Computed properties of MgZn3Cl8 (P1)

MgZn3Cl8 was built from ZnCl2 (Pna21) by replacing 25% of the Zn by Mg in an ordered pattern.

How was it computed?
Structure relaxed by r2SCAN in the program VASP. Also run on that structure: the hybrid HSEsol (VASP). Relaxed separately: PBEsol (VASP).

Computing times, on virtual CPUs of a shared Intel Xeon server
Method | k-points | One run
r2SCAN (VASP) | 4×4×4 | not given
r2SCAN (GPAW) | 4×4×4 | 15 min on 8 CPUs
PBEsol (VASP) | 4×4×4 | not given
LAK (VASP) | 4×4×4 | not given
HSEsol (VASP) | 2×2×3 | not given
One run is the wall time to compute the 12-atom cell from scratch, at fixed geometry with those k-points, plus any analysis of its bands, orbitals and charges, which differs between methods.

Where are the atoms?
The crystal is triclinic (P1). Its primitive cell in POSCAR format:
MgZn3Cl8
1.0
6.4661 -0.0124 0.0072
-0.0158 7.8142 0.0045
0.007 0.0034 6.1625
Cl Mg Zn
8 1 3
Direct
0.5863 0.8678 0.9972
0.4145 0.1243 0.493
0.9263 0.36 0.4962
0.0845 0.6383 0.9956
0.0668 0.1189 0.0047
0.9269 0.8775 0.5041
0.4301 0.6267 0.5052
0.5638 0.3861 0.9966
0.5831 0.3747 0.3777
0.4166 0.6315 0.8732
0.9181 0.8761 0.8734
0.0831 0.1179 0.3747

What does the calculation predict?
Property | Method and value
Band gap (eV) | r2SCAN gives 4.98, HSEsol gives 5.73, PBEsol gives 4.26
Formation energy (eV/atom) | r2SCAN gives −1.532, PBEsol gives −1.324
Volume per atom (Å³) | r2SCAN gives 25.95, PBEsol gives 26.12
Harmonic-mean electron mass (m_e) | r2SCAN gives 0.471, PBEsol gives 0.456

In r2SCAN the gap is direct; the valence edge is mainly Cl p; the conduction edge is mainly Zn s and Cl s. The machine-learned potential SevenNet-l3i5 disagrees on the volume per atom, giving 30.57 Å³. Local-orbital LDA in the program SIESTA disagrees on the volume per atom, giving 22.51 Å³.

What is known of its stability?
At 0 K, the machine-learned potential SevenNet-l3i5 finds no imaginary vibration in a supercell of 48 atoms.